Relaxed structures: InGa3P2As2

In InGa3P2As2, one As atom in 8 was replaced by S, Se or Sn. All runs used one cell of 32 atoms, in which the atoms and the lattice relaxed.

InGa3P2As2 (Amm2), relaxed in r2SCAN:
{"group": "Amm2", "cell": {"a": 4.013, "b": 8.009, "c": 11.367}, "sites": [["As", "4d", 0, 0.2407, 0.8698], ["Ga", "2a", 0, 0, 0.0037], ["Ga", "4e", 0.5, 0.2499, 0.2461], ["In", "2a", 0, 0, 0.504], ["P", "2b", 0.5, 0, 0.1247], ["P", "2b", 0.5, 0, 0.6357]]}

InGa3P2As2 (Amm2), relaxed in PBEsol:
{"group": "Amm2", "cell": {"a": 4.005, "b": 7.987, "c": 11.332}, "sites": [["As", "4d", 0, 0.2405, 0.8698], ["Ga", "2a", 0, 0, 0.0042], ["Ga", "4e", 0.5, 0.2496, 0.2459], ["In", "2a", 0, 0, 0.5041], ["P", "2b", 0.5, 0, 0.1247], ["P", "2b", 0.5, 0, 0.6356]]}

InGa3P2As2 (Amm2), relaxed in r2SCAN+D3(BJ):
{"group": "Amm2", "cell": {"a": 3.994, "b": 7.972, "c": 11.314}, "sites": [["As", "4d", 0, 0.2406, 0.8698], ["Ga", "2a", 0, 0, 0.0038], ["Ga", "4e", 0.5, 0.2496, 0.2461], ["In", "2a", 0, 0, 0.504], ["P", "2b", 0.5, 0, 0.1246], ["P", "2b", 0.5, 0, 0.6359]]}

S substituting for As in InGa3P2As2 (Amm2), 1 in 8, relaxed in r2SCAN:
32
Lattice="-8.0983 0 0 4.0491 -7.9681 0.0209 0 -0.0296 11.3415" pbc="T T T"
As -4.049 -6.059 1.506
As 0 -6.055 1.494
As -4.049 -1.9 1.509
As 0 -1.931 1.479
Ga -2.02 -5.974 2.883
Ga 2.02 -5.974 2.883
Ga -6.084 -2.003 2.891
Ga -2.014 -2.003 2.891
P -2.028 -7.958 4.174
P 2.028 -7.958 4.174
P -2.016 -4 4.283
P 2.016 -4 4.283
In -4.049 -7.977 5.646
Ga -4.049 -3.987 5.585
Ga 0 -3.977 5.619
In -4.049 -0.047 5.621
As 0 -5.915 7.145
S -4.049 -5.903 7.172
As -4.049 -2.12 7.166
As 0 -2.064 7.177
Ga -1.991 -6.015 8.563
Ga 1.991 -6.015 8.563
Ga -6.07 -2.016 8.556
Ga -2.028 -2.016 8.556
P -6.055 -4.019 9.809
P -2.044 -4.019 9.809
P -2.029 -7.991 9.947
P 2.029 -7.991 9.947
Ga 0 -7.994 11.3
In -4.049 -4.011 11.326
In 0 -4.035 11.276
Ga 0 -0.032 11.29

S substituting for As in InGa3P2As2 (Amm2), 1 in 8, relaxed in PBEsol:
32
Lattice="-8.0762 0 0 4.0381 -7.9448 0.0211 0 -0.03 11.3071" pbc="T T T"
As -4.038 -6.043 1.501
As 0 -6.038 1.488
As -4.038 -1.887 1.506
As 0 -1.929 1.473
Ga -2.014 -5.955 2.875
Ga 2.014 -5.955 2.875
Ga -6.069 -2 2.886
Ga -2.008 -2 2.886
P -2.023 -7.934 4.162
P 2.023 -7.934 4.162
P -2.011 -3.989 4.271
P 2.011 -3.989 4.271
In -4.038 -7.951 5.632
Ga -4.038 -3.983 5.569
Ga 0 -3.965 5.595
In -4.038 -0.05 5.602
As 0 -5.897 7.121
As -4.038 -2.116 7.146
S -4.038 -5.885 7.155
As 0 -2.06 7.155
Ga -1.992 -5.998 8.538
Ga 1.992 -5.998 8.538
Ga -6.054 -2.008 8.532
Ga -2.023 -2.008 8.532
P -6.035 -4.006 9.781
P -2.041 -4.006 9.781
P -2.025 -7.968 9.917
P 2.025 -7.968 9.917
In 0 -4.027 11.235
Ga 0 -7.969 11.256
In -4.038 -3.996 11.296
Ga 0 -0.035 11.251

S substituting for As in InGa3P2As2 (Amm2), 1 in 8, relaxed in r2SCAN+D3(BJ):
32
Lattice="-8.0579 0 0 4.0289 -7.937 0.0251 0 -0.0357 11.2619" pbc="T T T"
As -4.029 -6.039 1.497
As 0 -6.033 1.486
As -4.029 -1.887 1.5
As 0 -1.923 1.468
Ga -2.01 -5.953 2.866
Ga 2.01 -5.953 2.866
Ga -6.055 -1.994 2.873
Ga -2.003 -1.994 2.873
P -2.019 -7.927 4.15
P 2.019 -7.927 4.15
P -2.007 -3.984 4.252
P 2.007 -3.984 4.252
Ga -4.029 -3.98 5.549
In -4.029 -7.948 5.617
Ga 0 -3.967 5.58
In -4.029 -0.053 5.584
S -4.029 -5.879 7.127
As 0 -5.895 7.097
As -4.029 -2.119 7.117
As 0 -2.062 7.128
Ga -1.982 -5.997 8.507
Ga 1.982 -5.997 8.507
Ga -6.039 -2.014 8.499
Ga -2.019 -2.014 8.499
P -6.022 -4.009 9.742
P -2.036 -4.009 9.742
P -2.018 -7.966 9.88
P 2.018 -7.966 9.88
Ga 0 -7.968 11.218
In 0 -4.027 11.197
Ga 0 -0.042 11.205
In -4.029 -4 11.254

Se substituting for As in InGa3P2As2 (Amm2), 1 in 8, relaxed in r2SCAN:
32
Lattice="-8.1143 0 0 4.0571 -7.9898 0.0219 0 -0.0312 11.3818" pbc="T T T"
As -4.057 -6.074 1.509
As 0 -6.072 1.5
As -4.057 -1.92 1.509
As 0 -1.921 1.49
Ga -2.024 -5.989 2.891
Ga 2.024 -5.989 2.891
Ga -6.093 -2.006 2.889
Ga -2.022 -2.006 2.889
P -2.019 -7.983 4.175
P 2.019 -7.983 4.175
P -2.012 -4 4.283
P 2.012 -4 4.283
Ga -4.057 -3.937 5.549
Ga 0 -3.99 5.638
In 0 -0.072 5.594
In -4.057 -0.041 5.644
Se -4.057 -5.921 7.199
As 0 -5.931 7.173
As -4.057 -2.114 7.188
As 0 -2.084 7.202
Ga -6.082 -2.026 8.584
Ga -2.033 -2.026 8.584
Ga -1.94 -6.038 8.652
Ga 1.94 -6.038 8.652
P -6.078 -4.023 9.859
P -2.036 -4.023 9.859
P -6.08 -0.039 9.978
P -2.034 -0.039 9.978
In 0 -4.032 11.34
Ga -4.057 -0.04 11.336
Ga 0 -0.032 11.33
In -4.057 -4.03 11.36

Se substituting for As in InGa3P2As2 (Amm2), 1 in 8, relaxed in PBEsol:
32
Lattice="-8.093 0 0 4.0465 -7.9619 0.0183 0 -0.026 11.3603" pbc="T T T"
As -4.047 -6.054 1.504
As 0 -6.051 1.493
As -4.047 -1.909 1.506
As 0 -1.916 1.486
Ga -2.019 -5.963 2.882
Ga 2.019 -5.963 2.882
Ga -6.077 -2.001 2.885
Ga -2.016 -2.001 2.885
P -2.012 -7.954 4.162
P 2.012 -7.954 4.162
P -2.006 -3.987 4.273
P 2.006 -3.987 4.273
Ga -4.047 -3.925 5.539
Ga 0 -3.97 5.623
In 0 -0.065 5.581
In -4.047 -0.04 5.631
Se -4.047 -5.898 7.186
As 0 -5.907 7.154
As -4.047 -2.105 7.176
As 0 -2.072 7.188
Ga -1.939 -6.016 8.634
Ga 1.939 -6.016 8.634
Ga -6.066 -2.01 8.568
Ga -2.027 -2.01 8.568
P -6.061 -4.003 9.84
P -2.032 -4.003 9.84
P -6.066 -0.037 9.963
P -2.027 -0.037 9.963
In -4.047 -4.009 11.338
In 0 -4.014 11.312
Ga -4.047 -0.032 11.306
Ga 0 -0.028 11.304

Se substituting for As in InGa3P2As2 (Amm2), 1 in 8, relaxed in r2SCAN+D3(BJ):
32
Lattice="-8.0764 0 0 4.0382 -7.9518 0.0231 0 -0.0329 11.3195" pbc="T T T"
As -4.038 -6.047 1.503
As 0 -6.044 1.493
As -4.038 -1.909 1.503
As 0 -1.911 1.483
Ga -2.015 -5.959 2.876
Ga 2.015 -5.959 2.876
Ga -6.064 -1.998 2.875
Ga -2.012 -1.998 2.875
P -2.01 -7.945 4.153
P 2.01 -7.945 4.153
P -2.003 -3.982 4.26
P 2.003 -3.982 4.26
Ga -4.038 -3.919 5.518
Ga 0 -3.973 5.605
In 0 -0.071 5.566
In -4.038 -0.043 5.613
As 0 -5.903 7.133
Se -4.038 -5.892 7.161
As -4.038 -2.107 7.15
As 0 -2.076 7.163
Ga -6.053 -2.017 8.538
Ga -2.023 -2.017 8.538
Ga -1.931 -6.012 8.604
Ga 1.931 -6.012 8.604
P -6.049 -4.005 9.805
P -2.027 -4.005 9.805
P -6.053 -0.04 9.923
P -2.024 -0.04 9.923
In -4.038 -4.013 11.299
In 0 -4.015 11.278
Ga -4.038 -0.042 11.271
Ga 0 -0.035 11.266

Sn substituting for As in InGa3P2As2 (Amm2), 1 in 8, spin-polarized, relaxed in r2SCAN:
32
Lattice="-8.0011 0 0 4.0006 -8.0338 0.0091 0 -0.0128 11.5473" pbc="T T T"
In 0 -3.986 0.025
Ga -4.001 -0.043 0.008
As -4.001 -6.098 1.503
As 0 -6.107 1.505
As -4.001 -1.975 1.504
As 0 -1.891 1.511
Ga -1.998 -6.026 2.935
Ga 1.998 -6.026 2.935
Ga -6.001 -2.009 2.907
Ga -2.001 -2.009 2.907
P -5.975 -0.017 4.171
P -2.027 -0.017 4.171
P -1.979 -3.991 4.294
P 1.979 -3.991 4.294
Ga -4.001 -3.96 5.628
In 0 -0.076 5.639
In 0 -8.025 5.74
Ga 0 -4.015 5.725
Sn -4.001 -5.947 7.259
As 0 -5.949 7.288
As -4.001 -2.073 7.264
As 0 -2.101 7.271
Ga -5.999 -2.022 8.7
Ga -2.003 -2.022 8.7
Ga -1.937 -6.057 8.837
Ga 1.937 -6.057 8.837
P -1.967 -4.012 10.013
P 1.967 -4.012 10.013
P -5.973 -0.041 10.148
P -2.028 -0.041 10.148
Ga -4.001 -8.042 11.514
In -4.001 -4.043 11.492

Sn substituting for As in InGa3P2As2 (Amm2), 1 in 8, spin-polarized, relaxed in PBEsol:
32
Lattice="-7.9755 0 0 3.9878 -8.0091 0.0096 0 -0.0136 11.5182" pbc="T T T"
In 0 -3.971 0.028
Ga -3.988 -0.046 0.006
As -3.988 -6.079 1.498
As 0 -6.089 1.501
As -3.988 -1.974 1.5
As 0 -1.88 1.509
Ga -1.992 -6.005 2.93
Ga 1.992 -6.005 2.93
Ga -5.981 -2.005 2.903
Ga -1.995 -2.005 2.903
P -5.953 -0.016 4.163
P -2.022 -0.016 4.163
P -1.972 -3.98 4.284
P 1.972 -3.98 4.284
Ga -3.988 -3.948 5.608
In 0 -0.072 5.623
In 0 -8 5.73
Ga 0 -4.002 5.708
Sn -3.988 -5.926 7.244
As -3.988 -2.072 7.244
As 0 -2.09 7.25
As 0 -5.929 7.27
Ga -5.979 -2.014 8.678
Ga -1.996 -2.014 8.678
Ga -1.929 -6.042 8.818
Ga 1.929 -6.042 8.818
P -1.958 -4 9.987
P 1.958 -4 9.987
P -5.953 -0.045 10.122
P -2.023 -0.045 10.122
Ga -3.988 -8.017 11.478
In -3.988 -4.033 11.459

Sn substituting for As in InGa3P2As2 (Amm2), 1 in 8, spin-polarized, relaxed in r2SCAN+D3(BJ):
32
Lattice="-7.9629 0 0 3.9814 -7.9916 0.0101 0 -0.0143 11.495" pbc="T T T"
In 0 -3.965 0.027
Ga -3.981 -0.044 0.007
As -3.981 -6.067 1.497
As 0 -6.077 1.499
As -3.981 -1.966 1.498
As 0 -1.878 1.505
Ga -1.988 -5.993 2.922
Ga 1.988 -5.993 2.922
Ga -5.972 -2 2.895
Ga -1.991 -2 2.895
P -5.945 -0.016 4.152
P -2.018 -0.016 4.152
P -1.969 -3.971 4.275
P 1.969 -3.971 4.275
Ga -3.981 -3.941 5.599
In 0 -0.076 5.613
In 0 -7.984 5.717
Ga 0 -3.995 5.699
Sn -3.981 -5.914 7.232
As -3.981 -2.067 7.232
As 0 -2.089 7.239
As 0 -5.918 7.257
Ga -5.97 -2.011 8.661
Ga -1.993 -2.011 8.661
Ga -1.926 -6.028 8.797
Ga 1.926 -6.028 8.797
P -1.957 -3.991 9.966
P 1.957 -3.991 9.966
P -5.944 -0.043 10.102
P -2.019 -0.043 10.102
In -3.981 -4.024 11.439
Ga -3.981 -8 11.459
